Relaxed structures: MnGe

Biaxial strain was applied to MnGe in the (001) plane. Positive strain is tensile. The atoms and the rest of the lattice relaxed, so that the only stress is the imposed one.

MnGe (P213), -1.5% biaxial strain in the (001) plane, spin-polarized, relaxed in PBEsol (VASP):
{"group": "P2_12_12_1", "cell": {"a": 4.612, "b": 4.612, "c": 4.722}, "sites": [["Ge", "4a", 0.0931, 0.0939, 0.0933], ["Mn", "4a", 0.1101, 0.6133, 0.8871]]}

MnGe (P213), -0.75% biaxial strain in the (001) plane, spin-polarized, relaxed in PBEsol (VASP):
{"group": "P2_12_12_1", "cell": {"a": 4.647, "b": 4.647, "c": 4.703}, "sites": [["Ge", "4a", 0.0932, 0.0935, 0.0933], ["Mn", "4a", 0.1113, 0.6129, 0.8873]]}

MnGe (P213), +0.75% biaxial strain in the (001) plane, spin-polarized, relaxed in PBEsol (VASP):
{"group": "P2_12_12_1", "cell": {"a": 4.662, "b": 4.717, "c": 4.717}, "sites": [["Ge", "4a", 0.0933, 0.0932, 0.0931], ["Mn", "4a", 0.1124, 0.6139, 0.8878]]}

MnGe (P213), +1.5% biaxial strain in the (001) plane, spin-polarized, relaxed in PBEsol (VASP):
{"group": "P2_12_12_1", "cell": {"a": 4.642, "b": 4.752, "c": 4.752}, "sites": [["Ge", "4a", 0.0932, 0.0931, 0.093], ["Mn", "4a", 0.1122, 0.6153, 0.8882]]}

MnGe (P213), +1.5% biaxial strain in the (001) plane, other dimensions held, spin-polarized, relaxed in PBEsol (VASP):
{"group": "P2_12_12_1", "cell": {"a": 4.682, "b": 4.752, "c": 4.752}, "sites": [["Ge", "4a", 0.0932, 0.0929, 0.093], ["Mn", "4a", 0.1128, 0.6147, 0.8875]]}
